Relaxed structures: In3AlN4

One point defect at a time was put into In3AlN4: N vacancy (site 2 of 4); N vacancy (site 3 of 4). The perfect cell has 32 atoms. Its lattice was held, and the atoms relaxed.

In3AlN4 (Pc), relaxed in r2SCAN+rVV10:
{"group": "Pc", "cell": {"a": 5.535, "b": 6.871, "c": 5.897, "beta": 90.1}, "sites": [["Al", "2a", 0.9981, 0.1188, 0.8317], ["In", "2a", 0.0014, 0.365, 0.3334], ["In", "2a", 0.4978, 0.1162, 0.1591], ["In", "2a", 0.499, 0.3685, 0.6748], ["N", "2a", 0.104, 0.0981, 0.1454], ["N", "2a", 0.1083, 0.3534, 0.6911], ["N", "2a", 0.6128, 0.3706, 0.3317], ["N", "2a", 0.6587, 0.1224, 0.8329]]}

A neutral N vacancy (site 2 of 4) in In3AlN4 (Pc), 32-atom cell, relaxed in r2SCAN:
31
Lattice="-5.545 0 -5.9076 5.5546 0 -5.9166 5.5498 -6.8853 -0.0045" pbc="T T T"
In 2.773 -2.516 -10.776
N 3.392 -4.37 -9.935
Al -0.014 -0.82 -9.877
In -2.736 -0.836 -7.971
N 0.539 -0.673 -8.018
In 2.804 -4.321 -7.886
In 2.752 -0.693 -7.839
N 0.604 -4.452 -7.734
N 6.116 -4.456 -7.748
Al 0.314 -6.079 -6.906
Al 5.501 -6.069 -6.916
N 3.611 -6.044 -6.909
N -2.159 -2.595 -6.907
In 0.005 -2.51 -6.885
N 3.387 -2.519 -6.911
In 5.554 -2.521 -6.889
N 0.584 -6.212 -5.061
N 6.092 -6.21 -5.065
In 8.308 -6.083 -5.147
In 2.807 -6.078 -4.94
In 2.761 -2.56 -4.865
N 0.593 -2.422 -4.773
N 6.148 -2.431 -4.782
N 3.644 -0.802 -4.022
In -0.001 -4.36 -3.945
In 5.557 -4.369 -3.947
N 3.393 -4.341 -3.871
N -1.902 -0.832 -3.862
Al -0.014 -0.808 -3.946
N 0.586 -0.676 -2.094
In 2.755 -4.463 -1.833

A neutral N vacancy (site 2 of 4) in In3AlN4 (Pc), 32-atom cell, relaxed in PBEsol:
31
Lattice="-5.5401 0 -5.9005 5.5495 0 -5.9092 5.5448 -6.8683 -0.0044" pbc="T T T"
In 2.769 -2.509 -10.765
N 3.392 -4.358 -9.923
Al -0.012 -0.82 -9.862
In -2.741 -0.834 -7.959
N 0.546 -0.675 -8.004
In 2.795 -4.31 -7.878
In 2.751 -0.689 -7.828
N 0.602 -4.433 -7.732
N 6.117 -4.44 -7.742
Al 0.294 -6.061 -6.896
Al 5.501 -6.053 -6.906
N 3.605 -6.028 -6.901
N -2.155 -2.59 -6.898
In 0.004 -2.504 -6.876
N 3.386 -2.513 -6.902
In 5.548 -2.517 -6.88
N 6.094 -6.191 -5.057
In 8.302 -6.067 -5.14
N 0.583 -6.191 -5.048
In 2.798 -6.062 -4.936
In 2.758 -2.556 -4.859
N 0.595 -2.421 -4.773
N 6.145 -2.431 -4.781
N 3.637 -0.802 -4.015
In 5.552 -4.359 -3.944
In 0 -4.348 -3.939
N 3.393 -4.332 -3.866
N -1.905 -0.828 -3.857
Al -0.012 -0.807 -3.941
N 0.585 -0.682 -2.09
In 2.755 -4.454 -1.832

A neutral N vacancy (site 2 of 4) in In3AlN4 (Pc), 32-atom cell, relaxed in r2SCAN+rVV10:
31
Lattice="-5.5302 0 -5.8925 5.5404 0 -5.9022 5.5353 -6.8712 -0.0048" pbc="T T T"
In 2.767 -2.51 -10.748
N 3.383 -4.362 -9.911
Al -0.013 -0.819 -9.85
In -2.733 -0.833 -7.951
N 0.543 -0.67 -7.998
In 2.794 -4.313 -7.867
In 2.75 -0.688 -7.817
N 0.598 -4.441 -7.715
N 6.105 -4.447 -7.727
Al 0.298 -6.065 -6.888
Al 5.489 -6.056 -6.899
N 3.602 -6.031 -6.892
N -2.153 -2.589 -6.89
In 0.007 -2.502 -6.869
N 3.378 -2.515 -6.895
In 5.542 -2.517 -6.874
N 6.08 -6.198 -5.053
In 8.291 -6.071 -5.139
N 0.579 -6.199 -5.048
In 2.795 -6.066 -4.93
In 2.756 -2.557 -4.851
N 0.591 -2.418 -4.761
N 6.132 -2.427 -4.77
N 3.635 -0.801 -4.012
In 0.002 -4.351 -3.934
In 5.545 -4.362 -3.94
N 3.385 -4.334 -3.861
N -1.898 -0.829 -3.852
Al -0.013 -0.807 -3.936
N 0.58 -0.675 -2.089
In 2.755 -4.457 -1.825

A neutral N vacancy (site 3 of 4) in In3AlN4 (Pc), 32-atom cell, relaxed in r2SCAN:
31
Lattice="-5.545 0 -5.9076 5.5546 0 -5.9166 5.5498 -6.8853 -0.0045" pbc="T T T"
In 2.795 -2.536 -10.795
N 3.47 -4.32 -9.852
Al -0.005 -0.809 -9.87
N 0.599 -0.703 -8.009
In -2.793 -0.796 -7.936
In 2.802 -0.798 -7.931
N 0.641 -4.471 -7.752
In 2.793 -4.337 -7.843
N 3.689 -6.038 -6.898
N 9.163 -5.968 -6.95
N -2.164 -2.565 -6.926
In -0.012 -2.59 -6.911
N 3.468 -2.554 -6.919
In 5.623 -2.504 -6.905
Al 5.489 -6.344 -6.777
N 0.563 -6.205 -5.066
N 6.158 -6.209 -5.035
In 2.745 -6.067 -4.966
In 8.359 -6.057 -4.982
In 2.787 -2.524 -4.901
N 0.614 -2.405 -4.814
N 6.171 -2.43 -4.771
N -1.885 -0.827 -3.957
In 5.534 -4.358 -3.933
In 0.07 -4.338 -3.911
N 3.384 -4.319 -3.94
Al -0.005 -0.82 -3.938
N 3.663 -0.831 -3.949
N 0.57 -0.643 -2.1
In 2.547 -4.311 -1.955
Al 5.509 -6.04 -1.014

A neutral N vacancy (site 3 of 4) in In3AlN4 (Pc), 32-atom cell, relaxed in PBEsol:
31
Lattice="-5.5401 0 -5.9005 5.5495 0 -5.9092 5.5448 -6.8683 -0.0044" pbc="T T T"
In 2.791 -2.532 -10.782
Al -0.002 -0.81 -9.859
N 3.47 -4.309 -9.838
N 0.604 -0.708 -8
In -2.79 -0.794 -7.924
In 2.799 -0.8 -7.92
In 2.785 -4.325 -7.836
N 0.639 -4.453 -7.748
N 3.681 -6.019 -6.891
N 9.147 -5.953 -6.939
N -2.164 -2.561 -6.917
In -0.015 -2.58 -6.902
N 3.471 -2.551 -6.911
In 5.62 -2.506 -6.904
Al 5.494 -6.311 -6.777
N 0.566 -6.182 -5.054
N 6.157 -6.184 -5.024
In 2.743 -6.052 -4.96
In 8.349 -6.042 -4.972
In 2.784 -2.52 -4.898
N 0.617 -2.404 -4.811
N 6.166 -2.433 -4.777
N -1.887 -0.826 -3.952
In 0.07 -4.326 -3.903
N 3.378 -4.309 -3.931
In 5.525 -4.347 -3.928
Al -0.002 -0.817 -3.933
N 3.656 -0.831 -3.943
N 0.574 -0.646 -2.093
In 2.54 -4.302 -1.951
Al 5.504 -6.024 -1.009

A neutral N vacancy (site 3 of 4) in In3AlN4 (Pc), 32-atom cell, relaxed in r2SCAN+rVV10:
31
Lattice="-5.5302 0 -5.8925 5.5404 0 -5.9022 5.5353 -6.8712 -0.0048" pbc="T T T"
In 2.79 -2.532 -10.768
N 3.464 -4.311 -9.827
Al -0.003 -0.809 -9.845
N 0.6 -0.702 -7.99
In -2.786 -0.792 -7.915
In 2.796 -0.797 -7.912
In 2.784 -4.327 -7.824
N 0.639 -4.461 -7.732
N 3.682 -6.022 -6.883
N 9.137 -5.954 -6.934
N -2.161 -2.561 -6.911
In -0.013 -2.583 -6.895
N 3.462 -2.549 -6.903
In 5.612 -2.504 -6.89
Al 5.482 -6.321 -6.765
N 0.561 -6.192 -5.053
N 6.144 -6.194 -5.021
In 2.738 -6.055 -4.956
In 8.338 -6.045 -4.968
In 2.78 -2.519 -4.889
N 0.612 -2.402 -4.802
N 6.155 -2.428 -4.76
In 5.519 -4.351 -3.923
In 0.073 -4.331 -3.897
N 3.372 -4.311 -3.928
N -1.88 -0.824 -3.949
Al -0.003 -0.818 -3.928
N 3.654 -0.83 -3.939
N 0.568 -0.643 -2.093
In 2.531 -4.304 -1.949
Al 5.493 -6.028 -1.011
